Relaxed structures: TaSe2

Sheets with different numbers of layers were taken from layered TaSe2, stacked as in the bulk. Each sheet stands free in vacuum, and its atoms and in-plane lattice relaxed.

TaSe2 (C2/m), relaxed in PBE+D3(BJ) (GPAW):
{"group": "C2/m", "cell": {"a": 13.471, "b": 3.428, "c": 8.625, "beta": 109.31}, "sites": [["Se", "4i", 0.01, 0, 0.3114], ["Se", "4i", 0.149, 0.5, 0.0124], ["Se", "4i", 0.1961, 0.5, 0.6329], ["Ta", "2a", 0, 0, 0], ["Ta", "4i", 0.1498, 0.5, 0.304]]}

A sheet of TaSe2 (C2/m), 1 layer, relaxed in PBE+D3(BJ) (GPAW):
9
Lattice="3.448 0 0 -1.724 9.0102 0 0 0 16.5399" pbc="T T F"
Se 0 1.984 6.542
Se 0 8.069 6.54
Se 1.724 4.996 6.738
Ta 0 0 8.27
Ta 1.724 2.793 8.278
Ta 0 6.217 8.262
Se 0 4.015 9.802
Se 1.724 0.942 10
Se 1.724 7.026 9.998

A sheet of TaSe2 (C2/m), 2 layers, relaxed in PBE+D3(BJ) (GPAW):
18
Lattice="3.4296 0 0 -1.7148 9.0002 0 0 0 22.6372" pbc="T T F"
Se 0 1.966 6.494
Se 0 8.053 6.522
Se 1.715 4.985 6.744
Ta 1.715 2.751 8.249
Ta 0 0.002 8.269
Ta 0 6.229 8.268
Se 0 3.992 9.76
Se 1.715 0.932 9.998
Se 1.715 7.022 10.002
Se 0 1.963 12.639
Se 1.715 4.873 12.635
Se 0 7.902 12.877
Ta 0 0.143 14.388
Ta 1.715 2.892 14.368
Ta 0 5.666 14.369
Se 1.715 6.91 15.894
Se 1.715 0.928 16.143
Se 0 3.841 16.115
